Crystal record: CdPbHg2Se4 (P3m1)

CdPbHg2Se4 was modelled from CdHgTe2 (P3m1; itself made from CdTe by substitution) by replacing Te by Se, then making a 1 + 1 superlattice of Cd and Pb (0001) planes.

How was it computed?
PBEsol: plane-wave DFT (VASP), gave the structure
HSE06: hybrid DFT (PySCF), at the PBEsol geometry
SevenNet-l3i5: machine-learned potential, relaxed for itself
TASK: meta-GGA DFT (GPAW), at the PBEsol geometry

Computing times, on virtual CPUs of a shared server
Method | k-points | One run
PBEsol (VASP) | 7×7×2 | not given
TASK (GPAW) | 7×7×2 | 3.3 min on 6 CPUs
HSE06 (PySCF) | 4×4×1 | not given
SevenNet-l3i5 | n/a | under 1 s on 1 CPU
One run is the wall time to compute the 8-atom cell from scratch, at fixed geometry with those k-points, plus any analysis of its bands, orbitals and charges, which differs between methods.

A machine-learned potential finds that this structure, once disturbed, distorts and gains at least 25 meV per atom. Spin-orbit coupling is left out of the properties listed below, though the crystal holds Hg and Pb.

Where are the atoms?
Trigonal, P3m1 (No. 156), with a = 4.359 Å, c = 15.052 Å
Pb 1c (2/3, 1/3, 0.5037)
Cd 1c (2/3, 1/3, 0.9991)
Se 1c (2/3, 1/3, 0.1777), 1c (2/3, 1/3, 0.7108), 1b (1/3, 2/3, 0.4115), 1b (1/3, 2/3, 0.9473)
Hg 1b (1/3, 2/3, 0.2318), 1b (1/3, 2/3, 0.7680)

Cd has 4 Se at 2.63 to 2.69 Å; Hg has 4 Se at 2.65 to 2.70 Å; Pb has 4 Se at 2.87 to 3.12 Å.

What does the calculation predict?
Property | PBEsol | HSE06 | SevenNet-l3i5 | TASK
Band gap (eV) | 0.23 | 0.75 | n/a | 1.08
Formation energy (eV/atom) | −0.290 | n/a | −0.357 | n/a
Volume per atom (Å³) | 30.96 | n/a | 32.75 | n/a

The PBEsol gap is so narrow that the bands may be crossed or inverted.

What is known of its stability?
At 0 K, SevenNet-l3i5 finds almost no stiffness against one strain.